Relaxed structures: SiO2

Films of SiO2 with (001) faces were cut to different thicknesses. Each has the bulk's composition, and bare surfaces. The in-plane lattice was held at the bulk's, and all atoms relaxed.

The (001) surface of SiO2 (P41212), 7.0 Å film, relaxed in HSE06 (VASP):
12
Lattice="5.0735 0 0 0 5.0735 0 0 0 19.317" pbc="T T F"
O 1.954 3.933 6.547
Si 3.217 3.619 7.31
O 3.812 2.169 7.614
O 4.086 4.664 8.155
Si 4.146 1.086 8.76
O 0.542 1.32 9.357
O 3.079 1.217 9.96
Si 1.609 1.45 10.557
O 1.55 2.946 11.162
O 1.275 0.368 11.703
Si 0.68 3.992 12.007
O 4.491 3.677 12.77

The (001) surface of SiO2 (P41212), 7.0 Å film, relaxed in r2SCAN (VASP):
12
Lattice="4.9903 0 0 0 4.9903 0 0 0 19.317" pbc="T T F"
O 1.83 3.855 6.675
Si 3.114 3.484 7.385
O 3.716 2.013 7.582
O 4.02 4.468 8.274
Si 4.134 1.011 8.779
O 0.653 1.262 9.275
O 3.148 1.233 10.043
Si 1.639 1.485 10.538
O 1.524 3.017 11.043
O 1.22 0.482 11.735
Si 0.619 4.002 11.932
O 4.325 3.63 12.643

The (001) surface of SiO2 (P41212), 8.8 Å film, relaxed in HSE06 (VASP):
15
Lattice="5.0735 0 0 0 5.0735 0 0 0 21.0772" pbc="T T F"
O 1.82 3.899 6.533
Si 3.093 3.637 7.298
O 3.756 2.214 7.594
O 3.909 4.71 8.157
Si 4.049 1.128 8.749
O 0.457 1.285 9.342
O 2.999 1.344 9.957
Si 1.505 1.505 10.539
O 1.344 2.999 11.12
O 1.285 0.457 11.736
Si 1.128 4.049 12.328
O 4.71 3.909 12.92
O 2.214 3.756 13.483
Si 3.637 3.093 13.779
O 3.899 1.82 14.545

The (001) surface of SiO2 (P41212), 8.8 Å film, relaxed in r2SCAN (VASP):
15
Lattice="4.9903 0 0 0 4.9903 0 0 0 21.0772" pbc="T T F"
O 1.718 3.849 6.684
Si 3.011 3.517 7.396
O 3.665 2.066 7.583
O 3.875 4.523 8.298
Si 4.051 1.061 8.788
O 0.576 1.256 9.288
O 3.077 1.357 10.051
Si 1.549 1.549 10.539
O 1.357 3.077 11.026
O 1.256 0.576 11.789
Si 1.061 4.051 12.289
O 4.523 3.875 12.779
O 2.066 3.665 13.494
Si 3.517 3.011 13.682
O 3.849 1.718 14.393

The (001) surface of SiO2 (P41212), 10.6 Å film, relaxed in HSE06 (VASP):
18
Lattice="5.0735 0 0 0 5.0735 0 0 0 22.8373" pbc="T T F"
O 1.774 3.871 6.54
Si 3.047 3.572 7.293
O 3.657 2.128 7.594
O 3.914 4.626 8.128
Si 3.993 1.043 8.737
O 0.391 1.269 9.332
O 2.932 1.185 9.945
Si 1.452 1.428 10.527
O 1.379 2.924 11.119
O 1.157 0.387 11.718
Si 1.084 3.965 12.31
O 4.678 3.722 12.892
O 2.146 3.806 13.505
Si 3.617 3.58 14.1
O 3.696 2.089 14.709
O 3.953 4.665 15.243
Si 4.563 1.035 15.545
O 0.762 1.334 16.297

The (001) surface of SiO2 (P41212), 10.6 Å film, relaxed in r2SCAN (VASP):
18
Lattice="4.9903 0 0 0 4.9903 0 0 0 22.8373" pbc="T T F"
O 1.688 3.831 6.667
Si 2.967 3.465 7.389
O 3.568 1.996 7.602
O 3.865 4.453 8.28
Si 3.987 0.989 8.794
O 0.504 1.241 9.295
O 3.002 1.216 10.062
Si 1.488 1.482 10.547
O 1.369 3.013 11.048
O 1.126 0.518 11.79
Si 1.007 3.977 12.29
O 4.483 3.711 12.776
O 1.991 3.736 13.542
Si 3.498 3.484 14.043
O 3.621 1.958 14.557
O 3.917 4.491 15.235
Si 4.518 0.97 15.448
O 0.807 1.335 16.171

The (001) surface of SiO2 (P41212), 12.3 Å film, relaxed in HSE06 (VASP):
21
Lattice="5.0735 0 0 0 5.0735 0 0 0 24.5974" pbc="T T F"
O 1.83 3.81 6.553
Si 3.109 3.534 7.303
O 3.76 2.103 7.587
O 3.943 4.6 8.155
Si 4.068 1.022 8.741
O 0.477 1.197 9.329
O 3.018 1.228 9.951
Si 1.526 1.414 10.525
O 1.375 2.912 11.097
O 1.285 0.373 11.728
Si 1.122 3.952 12.299
O 4.7 3.788 12.869
O 2.162 3.698 13.501
Si 3.659 3.548 14.073
O 3.846 2.056 14.647
O 3.876 4.597 15.269
Si 4.052 1.005 15.856
O 0.474 1.13 16.442
O 2.97 1.313 17.011
Si 1.539 1.965 17.294
O 1.263 3.244 18.045

The (001) surface of SiO2 (P41212), 12.3 Å film, relaxed in PBEsol (VASP):
21
Lattice="5.0468 0 0 0 5.0468 0 0 0 24.5974" pbc="T T F"
O 1.787 3.816 6.584
Si 3.068 3.484 7.339
O 3.71 2.02 7.56
O 3.941 4.503 8.239
Si 4.068 0.989 8.762
O 0.533 1.19 9.294
O 3.06 1.241 10.013
Si 1.539 1.446 10.535
O 1.372 2.972 11.056
O 1.257 0.447 11.779
Si 1.077 3.97 12.299
O 4.6 3.79 12.819
O 2.075 3.675 13.541
Si 3.601 3.508 14.063
O 3.806 1.987 14.584
O 3.857 4.514 15.304
Si 4.058 0.979 15.836
O 0.544 1.106 16.358
O 3.027 1.337 17.038
Si 1.563 1.979 17.258
O 1.23 3.26 18.014

The (001) surface of SiO2 (P41212), 12.3 Å film, relaxed in r2SCAN (VASP):
21
Lattice="4.9903 0 0 0 4.9903 0 0 0 24.5974" pbc="T T F"
O 1.722 3.764 6.7
Si 3.013 3.423 7.412
O 3.654 1.967 7.604
O 3.884 4.424 8.313
Si 4.047 0.962 8.808
O 0.57 1.169 9.309
O 3.069 1.244 10.07
Si 1.546 1.455 10.559
O 1.361 2.982 11.049
O 1.235 0.484 11.81
Si 1.039 3.951 12.299
O 4.506 3.755 12.787
O 2.008 3.629 13.549
Si 3.536 3.444 14.039
O 3.747 1.922 14.528
O 3.822 4.42 15.288
Si 4.028 0.944 15.79
O 0.566 1.106 16.284
O 3.023 1.336 16.994
Si 1.567 1.977 17.185
O 1.226 3.268 17.897
